AgBiAsI (P3m1)

This crystal was derived from AgInAsI (P3m1; itself made from CrTe by substitution) by replacing In by Bi.

PBE+D3(BJ): plane-wave DFT (VASP), gave the structure
HSE06+D3(BJ): hybrid DFT (VASP), at the PBE+D3(BJ) geometry
r2SCAN+D3(BJ): meta-GGA DFT (GPAW), at the PBE+D3(BJ) geometry
PBEsol+D3: plane-wave DFT (GPAW), at the PBE+D3(BJ) geometry

Computing times, on virtual CPUs of a shared server
Method | k-points | One run
PBE+D3(BJ) (VASP) | 11×11×5 | not given
PBEsol+D3 (GPAW) | 11×11×5 | 87 s on 2 CPUs
r2SCAN+D3(BJ) (GPAW) | 11×11×5 | 3.7 min on 4 CPUs
HSE06+D3(BJ) (VASP) | 6×6×3 | not given
One run is the wall time to compute the 4-atom cell from scratch, at fixed geometry with those k-points, plus any analysis of its bands, orbitals and charges, which differs between methods.

The HSE06+D3(BJ) k-mesh misses a band edge, which was reached by a step of 0.55 eV along the PBE+D3(BJ) bands. Spin-orbit coupling is left out of the properties listed below, though the crystal holds Bi and I. The formation energy's elemental references include the I2 molecule. In PBE+D3(BJ), the valence edge lies off the points of symmetry and was only roughly located, which at times puts the hole mass 10% or more off.

Band gap (eV): PBE+D3(BJ) gives 0.30, HSE06+D3(BJ) gives 0.73, r2SCAN+D3(BJ) gives 0.53, PBEsol+D3 gives 0.21
Formation energy (eV/atom): PBE+D3(BJ) gives −0.182
Volume per atom (Å³): PBE+D3(BJ) gives 28.02
Harmonic-mean hole mass (m_e): PBE+D3(BJ) gives 0.25

In PBE+D3(BJ) the gap is indirect.

At 0 K, local-orbital LDA in the program CP2K finds no imaginary vibration at the zone centre.

The crystal is trigonal, P3m1 (No. 156), with a = 4.189 Å, c = 7.374 Å. Its sites are As 1b (1/3, 2/3, 0.765); Ag 1a (0, 0, 0.974); Bi 1a (0, 0, 0.555); I 1c (2/3, 1/3, 0.206).